Relaxed structures: Sr2SiS4

In Sr2SiS4, one S atom in 16 (site 2 of 3) was replaced by Se, Te or I. All runs used one cell of 28 atoms, in which the atoms and the lattice relaxed.

Sr2SiS4 (P21/m), relaxed in r2SCAN+D3(BJ):
{"group": "P2_1/m", "cell": {"a": 6.546, "b": 6.598, "c": 8.212, "beta": 108.39}, "sites": [["S", "2e", 0.385, 0.25, 0.0626], ["S", "2e", 0.4161, 0.25, 0.6342], ["S", "4f", 0.0064, 0.5002, 0.7356], ["Si", "2e", 0.2187, 0.25, 0.7956], ["Sr", "2e", 0.2158, 0.75, 0.0482], ["Sr", "2e", 0.2779, 0.75, 0.572]]}

Se substituting for S (site 2 of 3) in Sr2SiS4 (P21/m), 1 in 16, relaxed in HSE06:
28
Lattice="4.0608 0 7.8995 -6.6276 6.6665 -0.02 -6.6276 -6.6665 -0.02" pbc="T T T"
Sr -5.324 -5 0.361
S -10.846 -1.674 0.447
Sr -5.329 1.667 0.36
S -4.218 -1.659 0.467
Si -8.636 1.667 1.568
Si -1.99 1.667 1.644
S -7.391 0.019 2.041
S -7.391 3.314 2.041
S -7.386 -3.339 2.07
S -0.758 0.006 2.09
S -3.719 -5 2.85
S -3.724 1.667 2.853
Sr -2.91 -1.692 3.404
Sr -9.538 -1.641 3.384
Sr -6.295 1.667 4.474
Sr 0.303 1.667 4.455
S -5.48 -1.632 5.007
S -5.48 4.966 5.007
S -1.806 -3.315 5.823
S -8.433 -0.018 5.803
S -1.808 -0.022 5.817
S -1.808 3.355 5.817
Si -7.187 -1.665 6.27
Si -0.559 -1.668 6.29
Se 1.734 1.667 7.309
S -4.981 1.667 7.395
Sr -3.881 -1.662 7.494
Sr -3.881 4.996 7.494

Se substituting for S (site 2 of 3) in Sr2SiS4 (P21/m), 1 in 16, relaxed in PBEsol:
28
Lattice="3.9689 0 7.7952 -6.5256 6.5542 0.005 -6.5256 -6.5542 0.005" pbc="T T T"
Sr -5.246 -4.916 0.381
Sr -5.247 1.639 0.383
S -10.695 -1.646 0.507
S -4.169 -1.631 0.502
Si -8.487 1.639 1.596
Si -1.944 1.639 1.644
S -7.237 -3.25 2.089
S -7.24 -0.011 2.067
S -0.711 -0.027 2.084
S -7.24 3.289 2.067
S -3.67 -4.916 2.863
S -3.673 1.639 2.871
Sr -2.893 -1.659 3.361
Sr -9.418 -1.618 3.366
Sr 0.293 1.639 4.41
Sr -6.202 1.639 4.461
S -5.416 -1.609 4.941
S -5.416 4.886 4.941
S -1.843 -3.288 5.745
S -1.846 0.011 5.739
S -1.846 3.266 5.739
S -8.369 0.011 5.75
Si -7.121 -1.639 6.215
Si -0.596 -1.638 6.21
Se 1.692 1.639 7.198
S -4.918 1.639 7.307
Sr -3.846 -1.628 7.42
Sr -3.846 4.906 7.42

Se substituting for S (site 2 of 3) in Sr2SiS4 (P21/m), 1 in 16, relaxed in r2SCAN:
28
Lattice="4.0383 0 7.8845 -6.614 6.6649 -0.008 -6.614 -6.6649 -0.008" pbc="T T T"
Sr -5.319 -4.999 0.368
Sr -5.324 1.666 0.369
S -10.833 -1.67 0.468
S -4.219 -1.662 0.476
Si -8.609 1.666 1.589
Si -1.976 1.666 1.655
S -7.362 -3.333 2.089
S -7.367 0.014 2.061
S -0.748 0.001 2.097
S -7.367 3.318 2.061
S -3.709 -4.999 2.86
S -3.714 1.666 2.867
Sr -2.928 -1.689 3.392
Sr -9.542 -1.643 3.384
Sr -6.273 1.666 4.493
Sr 0.312 1.666 4.46
S -5.484 -1.637 5.006
S -5.484 4.969 5.006
S -1.824 -3.319 5.811
S -8.438 -0.013 5.803
S -1.827 -0.016 5.807
S -1.827 3.349 5.807
Si -7.196 -1.665 6.27
Si -0.582 -1.668 6.278
Se 1.718 1.666 7.301
S -4.975 1.666 7.394
Sr -3.88 -1.661 7.495
Sr -3.88 4.994 7.495

Se substituting for S (site 2 of 3) in Sr2SiS4 (P21/m), 1 in 16, relaxed in r2SCAN+D3(BJ):
28
Lattice="3.9902 0 7.8225 -6.5594 6.605 0.0045 -6.5594 -6.605 0.0045" pbc="T T T"
Sr -5.277 -4.954 0.376
Sr -5.282 1.651 0.379
S -10.755 -1.654 0.492
S -4.196 -1.649 0.488
Si -8.527 1.651 1.603
Si -1.95 1.651 1.656
S -7.285 -3.291 2.097
S -7.29 0.002 2.072
S -0.726 -0.011 2.093
S -7.29 3.3 2.072
S -3.679 -4.954 2.859
S -3.683 1.651 2.868
Sr -2.927 -1.672 3.361
Sr -9.486 -1.63 3.365
Sr 0.315 1.651 4.437
Sr -6.214 1.651 4.485
S -5.453 -1.626 4.971
S -5.453 4.928 4.971
S -1.838 -3.3 5.762
S -8.398 -0.003 5.767
S -1.843 -0.004 5.76
S -1.843 3.306 5.76
Si -7.161 -1.651 6.232
Si -0.602 -1.652 6.227
Se 1.697 1.651 7.243
S -4.937 1.651 7.346
Sr -3.859 -1.644 7.45
Sr -3.859 4.946 7.45

Te substituting for S (site 2 of 3) in Sr2SiS4 (P21/m), 1 in 16, relaxed in HSE06:
28
Lattice="4.1237 0 7.9856 -6.6675 6.6907 -0.0523 -6.6675 -6.6907 -0.0523" pbc="T T T"
Sr -5.352 -5.018 0.333
Sr -5.393 1.673 0.34
S -10.904 -1.68 0.385
S -4.237 -1.666 0.437
Si -8.695 1.673 1.554
Si -2.008 1.673 1.697
S -7.444 0.027 2.032
S -7.444 3.319 2.032
S -7.451 -3.341 2.06
S -0.784 -0.004 2.113
S -3.751 -5.018 2.852
S -3.764 1.673 2.857
Sr -9.573 -1.618 3.401
Sr -2.906 -1.728 3.454
Sr 0.233 1.673 4.403
Sr -6.321 1.673 4.488
S -5.466 -1.549 5.032
S -5.466 4.894 5.032
S -8.438 -0.027 5.831
S -1.77 -3.318 5.883
S -1.76 -0.035 5.862
S -1.76 3.38 5.862
Si -7.175 -1.661 6.292
Si -0.507 -1.684 6.344
Te 1.863 1.673 7.222
Sr -3.865 -1.615 7.536
S -4.955 1.673 7.463
Sr -3.865 4.96 7.536

Te substituting for S (site 2 of 3) in Sr2SiS4 (P21/m), 1 in 16, relaxed in PBEsol:
28
Lattice="4.0312 0 7.8685 -6.5696 6.5769 -0.0248 -6.5696 -6.5769 -0.0248" pbc="T T T"
Sr -5.279 -4.933 0.357
Sr -5.311 1.644 0.37
S -10.757 -1.656 0.455
S -4.187 -1.633 0.48
Si -8.552 1.644 1.583
Si -1.966 1.644 1.691
S -7.307 -3.249 2.068
S -7.298 -0.003 2.059
S -0.738 -0.039 2.093
S -7.298 3.291 2.059
S -3.704 -4.933 2.866
S -3.709 1.644 2.883
Sr -2.895 -1.689 3.398
Sr -9.465 -1.6 3.373
Sr 0.218 1.644 4.343
Sr -6.236 1.644 4.476
S -5.41 -1.535 4.96
S -5.41 4.824 4.96
S -1.81 -3.286 5.8
S -8.38 -0.003 5.775
S -1.803 0.001 5.779
S -1.803 3.287 5.779
Si -7.115 -1.64 6.232
Si -0.545 -1.648 6.257
Te 1.813 1.644 7.1
S -4.904 1.644 7.363
Sr -3.832 -1.579 7.452
Sr -3.832 4.867 7.452

Te substituting for S (site 2 of 3) in Sr2SiS4 (P21/m), 1 in 16, relaxed in r2SCAN:
28
Lattice="4.1013 0 7.9668 -6.6567 6.6897 -0.0391 -6.6567 -6.6897 -0.0391" pbc="T T T"
Sr -5.348 -5.017 0.341
S -10.896 -1.672 0.41
S -4.239 -1.673 0.449
Sr -5.391 1.672 0.353
Si -8.671 1.672 1.574
Si -1.993 1.672 1.712
S -7.428 -3.334 2.081
S -7.424 0.022 2.051
S -0.772 -0.011 2.12
S -7.424 3.323 2.051
S -3.742 -5.017 2.861
S -3.751 1.672 2.878
Sr -2.928 -1.723 3.435
Sr -9.584 -1.622 3.396
Sr 0.241 1.672 4.404
Sr -6.303 1.672 4.506
S -5.476 -1.565 5.029
S -5.476 4.91 5.029
S -8.444 -0.023 5.827
S -1.788 -3.322 5.866
S -1.783 -0.029 5.853
S -1.783 3.374 5.853
Si -7.188 -1.662 6.29
Si -0.532 -1.683 6.33
Te 1.842 1.672 7.215
Sr -3.866 -1.616 7.534
S -4.955 1.672 7.457
Sr -3.866 4.961 7.534

Te substituting for S (site 2 of 3) in Sr2SiS4 (P21/m), 1 in 16, relaxed in r2SCAN+D3(BJ):
28
Lattice="4.0534 0 7.8984 -6.6043 6.6279 -0.0257 -6.6043 -6.6279 -0.0257" pbc="T T T"
Sr -5.307 -4.971 0.351
S -10.821 -1.656 0.439
Sr -5.348 1.657 0.367
S -4.217 -1.658 0.465
Si -8.593 1.657 1.587
Si -1.968 1.657 1.712
S -7.354 -3.29 2.085
S -7.349 0.01 2.062
S -0.749 -0.024 2.111
S -7.349 3.304 2.062
S -3.712 -4.971 2.861
S -3.718 1.657 2.883
Sr -2.929 -1.702 3.399
Sr -9.534 -1.612 3.373
Sr 0.243 1.657 4.374
Sr -6.247 1.657 4.497
S -5.449 -1.566 4.989
S -5.449 4.88 4.989
S -1.801 -3.3 5.813
S -8.405 -0.014 5.787
S -1.803 -0.014 5.803
S -1.803 3.328 5.803
Si -7.157 -1.652 6.25
Si -0.553 -1.662 6.276
Te 1.816 1.657 7.155
S -4.922 1.657 7.401
Sr -3.846 -1.599 7.483
Sr -3.846 4.913 7.483

I substituting for S (site 2 of 3) in Sr2SiS4 (P21/m), 1 in 16, spin-polarized, relaxed in HSE06:
28
Lattice="4.1628 0.0447 8.0998 -6.6205 6.7199 -0.0714 -6.6899 -6.7894 -0.1104" pbc="T T T"
Sr -5.389 -5.294 0.307
S -10.899 -1.711 0.304
S -4.155 -1.394 0.404
Sr -5.16 1.618 0.376
Si -8.663 1.65 1.514
Si -2.187 1.672 1.814
S -7.454 -3.539 1.91
S -0.998 -0.085 2.036
S -7.483 -0.046 2.005
S -7.34 3.239 2.019
S -3.776 -4.949 2.813
S -3.768 1.954 3.197
Sr -9.484 -1.866 3.443
Sr -2.87 -1.995 3.567
Sr 0.168 1.423 4.322
Sr -6.371 1.535 4.493
S -5.405 -1.346 5.096
S -5.402 5.154 5.076
S -8.49 -0.129 5.868
S -1.817 -0.037 5.938
S -1.556 3.375 5.944
S -1.61 -3.328 6.086
Si -7.112 -1.683 6.313
Si -0.455 -1.585 6.453
I -4.726 -4.851 6.753
S -4.917 1.777 7.548
Sr -3.821 -1.574 7.616
Sr -3.789 4.848 7.6

I substituting for S (site 2 of 3) in Sr2SiS4 (P21/m), 1 in 16, spin-polarized, relaxed in PBEsol:
28
Lattice="4.049 0.0563 7.9286 -6.5259 6.5773 -0.015 -6.6061 -6.6574 -0.0676" pbc="T T T"
Sr -5.325 -5.178 0.355
S -10.752 -1.727 0.423
Sr -5.112 1.596 0.438
S -4.099 -1.399 0.475
Si -8.53 1.6 1.571
Si -2.161 1.645 1.759
S -7.351 -3.417 1.923
S -0.931 -0.098 1.975
S -7.306 -0.068 2.053
S -7.233 3.217 2.062
S -3.725 -4.916 2.848
S -3.696 1.844 3.223
Sr -9.416 -1.77 3.398
Sr -2.887 -1.873 3.467
Sr 0.119 1.438 4.237
Sr -6.286 1.57 4.507
S -5.379 -1.353 5.009
S -5.392 4.981 4.991
S -8.44 -0.086 5.808
S -1.862 0.014 5.836
S -1.633 3.284 5.838
S -1.723 -3.274 5.975
Si -7.079 -1.658 6.246
Si -0.524 -1.559 6.342
I -4.714 -4.8 6.69
S -4.905 1.716 7.421
Sr -3.819 -1.514 7.502
Sr -3.779 4.765 7.477

I substituting for S (site 2 of 3) in Sr2SiS4 (P21/m), 1 in 16, spin-polarized, relaxed in r2SCAN:
28
Lattice="4.1295 0.0512 8.0598 -6.6171 6.6928 -0.04 -6.6878 -6.7637 -0.0889" pbc="T T T"
Sr -5.395 -5.251 0.329
S -10.892 -1.731 0.357
S -4.163 -1.44 0.433
Sr -5.167 1.619 0.412
Si -8.647 1.637 1.55
Si -2.178 1.678 1.826
S -7.459 -3.489 1.942
S -0.969 -0.073 2.024
S -7.439 -0.04 2.035
S -7.352 3.25 2.051
S -3.762 -4.988 2.834
S -3.751 1.892 3.232
Sr -9.524 -1.796 3.435
Sr -2.913 -1.926 3.523
Sr 0.152 1.461 4.308
Sr -6.359 1.585 4.54
S -5.439 -1.373 5.087
S -5.444 5.067 5.074
S -8.501 -0.104 5.876
S -1.829 -0.015 5.927
S -1.61 3.369 5.929
S -1.685 -3.31 6.057
Si -7.145 -1.677 6.317
Si -0.498 -1.592 6.431
I -4.755 -4.876 6.764
S -4.944 1.753 7.538
Sr -3.843 -1.55 7.6
Sr -3.809 4.85 7.586

I substituting for S (site 2 of 3) in Sr2SiS4 (P21/m), 1 in 16, spin-polarized, relaxed in r2SCAN+D3(BJ):
28
Lattice="4.0765 0.0513 7.9747 -6.5735 6.6168 -0.0179 -6.6404 -6.6835 -0.0689" pbc="T T T"
Sr -5.356 -5.159 0.349
S -10.817 -1.737 0.406
Sr -5.137 1.613 0.44
S -4.146 -1.464 0.461
Si -8.577 1.617 1.573
Si -2.16 1.666 1.81
S -7.411 -3.412 1.95
S -0.929 -0.066 1.994
S -7.35 -0.04 2.054
S -7.302 3.241 2.067
S -3.729 -4.965 2.843
S -3.714 1.81 3.24
Sr -9.495 -1.728 3.409
Sr -2.922 -1.845 3.47
Sr 0.138 1.485 4.266
Sr -6.31 1.602 4.54
S -5.429 -1.394 5.038
S -5.438 4.971 5.029
S -8.46 -0.08 5.846
S -1.835 0.007 5.875
S -1.655 3.321 5.875
S -1.735 -3.276 5.986
Si -7.125 -1.665 6.281
Si -0.528 -1.583 6.369
I -4.741 -4.857 6.731
Sr -3.839 -1.515 7.538
S -4.927 1.714 7.474
Sr -3.805 4.807 7.521
